Monoclinic Pt3Cu4Sn from first principles

Pt3Cu4Sn was modelled from Pt3Pd4Sn (C2/m) by replacing Pd by Cu.

How was it computed?
Structure relaxed by r2SCAN in our DFT code. Also run on that structure: the hybrid HSE06 (our DFT code). Relaxed separately: PBEsol (our DFT code) and the machine-learned potential PET-OMat-S.

Computing times, on virtual CPUs of a shared AMD EPYC server
Method | k-points | One run
r2SCAN (our DFT code) | 11×11×6 | 3.6 min on 1 CPU
r2SCAN (VASP) | 11×11×6 | not given
PBEsol (our DFT code) | 11×11×6 | 2.4 min on 1 CPU
r2SCAN+rVV10 (our DFT code) | 11×11×6 | 75 s on 2 CPUs
HSE06 (our DFT code) | 9×9×5 | 2.4 min on 8 CPUs
HSE12s (our DFT code) | 9×9×5 | 83 s on 8 CPUs
PET-OMat-S | n/a | under 1 s on 1 CPU
One run is the wall time to compute the 8-atom cell from scratch, at fixed geometry with those k-points, plus any analysis of its bands, orbitals and charges, which differs between methods.

HSE06 tends to make a metal's bands too wide and its moments too large, so a GGA is often nearer to measurement. The density of states is a broadened average over interpolated bands, and can be 20% or more from the value at the Fermi level itself.

Where are the atoms?
{"space_group": "C2/m (No. 12)", "abc_angstrom": [8.501, 3.886, 7.644], "angles": [90, 116.55, 90], "sites": [["Cu", "4i", 0.2436, 0, 0.3602], ["Cu", "4i", 0.7438, 0, 0.1135], ["Sn", "2c", 0, 0, 0.5], ["Pt", "2a", 0, 0, 0], ["Pt", "4i", 0.5032, 0, 0.2557]]}

What is known of its stability?
At 0 K, PBEsol finds no imaginary vibration at the zone centre.

What does the calculation predict?
Property | r2SCAN | HSE06 | PBEsol | PET-OMat-S
Formation energy (eV/atom) | −0.209 | n/a | −0.197 | −0.196
Volume per atom (Å³) | 14.12 | n/a | 13.90 | 14.50
Bulk modulus (GPa) | n/a | n/a | n/a | 163
Density of states at E_F (states/eV per atom) | 0.31 | 0.23 | 0.33 | n/a
Highest phonon at Γ (cm⁻¹) | n/a | n/a | 223 | 211

It has no band gap in r2SCAN. It has none in HSE06 or HSE12s either.